Computed properties of HgGa2O2Se2 (P1)

This crystal was derived from HgGa2S2Se2 (P1) by replacing S by O.

We optimised the atoms and lattice with plane-wave r2SCAN in VASP. We then ran the hybrid HSE06 (VASP) on the result. For comparison we relaxed it with PBEsol (VASP) and the machine-learned potential SevenNet-l3i5.

Computing times, on virtual CPUs of a shared Intel Xeon server
Method | k-points | One run
r2SCAN (VASP) | 5×5×5 | 3.9 min on 2 CPUs
PBEsol (VASP) | 5×5×5 | 3.1 min on 1 CPU
HSE06 (VASP) | 3×3×3 | 1.8 min on 16 CPUs
SevenNet-l3i5 | n/a | under 1 s on 1 CPU
One run is the wall time to compute the 7-atom cell from scratch, at fixed geometry with those k-points, plus any analysis of its bands, orbitals and charges, which differs between methods. Semilocal runs correct the energies, forces and stresses of HSE06 (VASP) for a coarse k-mesh, and a single run's time leaves them out.

Spin-orbit coupling is left out of the properties listed below, though the crystal holds Hg. The HSE06 k-mesh is coarse, which can put its gap about 0.05 eV off.

The crystal is triclinic (P1). Its primitive cell in POSCAR format:
HgGa2O2Se2
1.0
5.0817 -0.0982 0.0848
-0.1007 5.6648 0.1943
-2.3798 -2.4805 4.7567
O Ga Se Hg
2 2 2 1
Direct
0.4224 0.3163 0.2225
0.6507 0.2366 0.7908
0.5065 0.4639 0.0222
0.6983 0.2588 0.4997
0.1459 0.5848 0.7041
0.879 0.874 0.316
0.9526 0.9886 0.952

Ga has 2 O at 1.84 to 1.88 and 2 Se at 2.40 to 2.46 Å; Hg has 2 O at 2.30 to 2.48 and 2 Se at 2.61 to 2.65 Å.

Property | r2SCAN | HSE06 | PBEsol | SevenNet-l3i5
Band gap (eV) | 0.82 | 1.37 | 0.44 | n/a
Formation energy (eV/atom) | −1.011 | n/a | −0.914 | −0.885
Volume per atom (Å³) | 20.08 | n/a | 19.68 | 21.06
Bulk modulus (GPa) | 52 | n/a | 49 | 44
Harmonic-mean electron mass (m_e) | 0.166 | 0.182 | 0.134 | n/a
Harmonic-mean hole mass (m_e) | n/a | 1.14 | n/a | n/a
Shear modulus (GPa) | 22 | n/a | 21 | 16
Debye temperature from elasticity (K) | 232 | n/a | 224 | 196
Highest TO phonon at Γ (cm⁻¹) | n/a | n/a | 648 | 612

In r2SCAN the gap is indirect; the valence edge is mainly Se p.

At 0 K, PBEsol finds no imaginary vibration at the zone centre.